Relaxed structures: In2AlN2P

In In2AlN2P, one P atom in 6 (next to 3 Al and 1 In) was replaced by Ge, As or Se. All runs used one cell of 36 atoms, in which the atoms and the lattice relaxed.

In2AlN2P (P3m1), relaxed in PBEsol (VASP):
{"group": "P3m1", "cell": {"a": 3.598, "c": 17.887}, "sites": [["Al", "1a", 0, 0, 0.1529], ["Al", "1c", "2/3", "1/3", 0.657], ["In", "1a", 0, 0, 0.514], ["In", "1a", 0, 0, 0.852], ["In", "1c", "2/3", "1/3", 0.0112], ["In", "1c", "2/3", "1/3", 0.3007], ["N", "1a", 0, 0, 0.0489], ["N", "1c", "2/3", "1/3", 0.1796], ["N", "1c", "2/3", "1/3", 0.5513], ["N", "1c", "2/3", "1/3", 0.8906], ["P", "1a", 0, 0, 0.3718], ["P", "1a", 0, 0, 0.7101]]}

Ge substituting for P (next to 3 Al and 1 In) in In2AlN2P (P3m1), 1 in 6, relaxed in PBEsol (VASP):
{"group": "P31m", "cell": {"a": 6.213, "c": 18.088}, "sites": [["Al", "1a", 0, 0, 0.8473], ["Al", "2b", "1/3", "2/3", 0.8464], ["Al", "3c", 0, 0.6598, 0.3472], ["Ge", "1a", 0, 0, 0.2865], ["In", "1a", 0, 0, 0.1452], ["In", "1a", 0, 0, 0.4834], ["In", "2b", "1/3", "2/3", 0.1457], ["In", "2b", "1/3", "2/3", 0.4913], ["In", "3c", 0, 0.6655, 0.9875], ["In", "3c", 0, 0.672, 0.7002], ["N", "1a", 0, 0, 0.9502], ["N", "2b", "1/3", "2/3", 0.949], ["N", "3c", 0, 0.6608, 0.4514], ["N", "3c", 0, 0.6642, 0.1065], ["N", "3c", 0, 0.6681, 0.8199], ["P", "1a", 0, 0, 0.6257], ["P", "2b", "1/3", "2/3", 0.2883], ["P", "2b", "1/3", "2/3", 0.6312]]}

As substituting for P (next to 3 Al and 1 In) in In2AlN2P (P3m1), 1 in 6, relaxed in PBEsol (VASP):
{"group": "P31m", "cell": {"a": 6.245, "c": 17.933}, "sites": [["Al", "1a", 0, 0, 0.8473], ["Al", "2b", "1/3", "2/3", 0.8466], ["Al", "3c", 0, 0.6577, 0.3448], ["As", "1a", 0, 0, 0.2894], ["In", "1a", 0, 0, 0.1444], ["In", "1a", 0, 0, 0.4845], ["In", "2b", "1/3", "2/3", 0.1472], ["In", "2b", "1/3", "2/3", 0.4885], ["In", "3c", 0, 0.6657, 0.9878], ["In", "3c", 0, 0.6694, 0.6995], ["N", "1a", 0, 0, 0.9511], ["N", "2b", "1/3", "2/3", 0.9503], ["N", "3c", 0, 0.6638, 0.4501], ["N", "3c", 0, 0.6651, 0.1082], ["N", "3c", 0, 0.6675, 0.8203], ["P", "1a", 0, 0, 0.6271], ["P", "2b", "1/3", "2/3", 0.2895], ["P", "2b", "1/3", "2/3", 0.6299]]}

Se substituting for P (next to 3 Al and 1 In) in In2AlN2P (P3m1), 1 in 6, relaxed in PBEsol (VASP):
{"group": "P31m", "cell": {"a": 6.255, "c": 17.965}, "sites": [["Al", "1a", 0, 0, 0.8467], ["Al", "2b", "1/3", "2/3", 0.8458], ["Al", "3c", 0, 0.6516, 0.3476], ["In", "1a", 0, 0, 0.1346], ["In", "1a", 0, 0, 0.4898], ["In", "2b", "1/3", "2/3", 0.1446], ["In", "2b", "1/3", "2/3", 0.4913], ["In", "3c", 0, 0.6644, 0.9853], ["In", "3c", 0, 0.668, 0.6998], ["N", "1a", 0, 0, 0.9512], ["N", "2b", "1/3", "2/3", 0.9498], ["N", "3c", 0, 0.6641, 0.1074], ["N", "3c", 0, 0.6663, 0.4507], ["N", "3c", 0, 0.6673, 0.8211], ["P", "1a", 0, 0, 0.63], ["P", "2b", "1/3", "2/3", 0.2889], ["P", "2b", "1/3", "2/3", 0.6313], ["Se", "1a", 0, 0, 0.289]]}
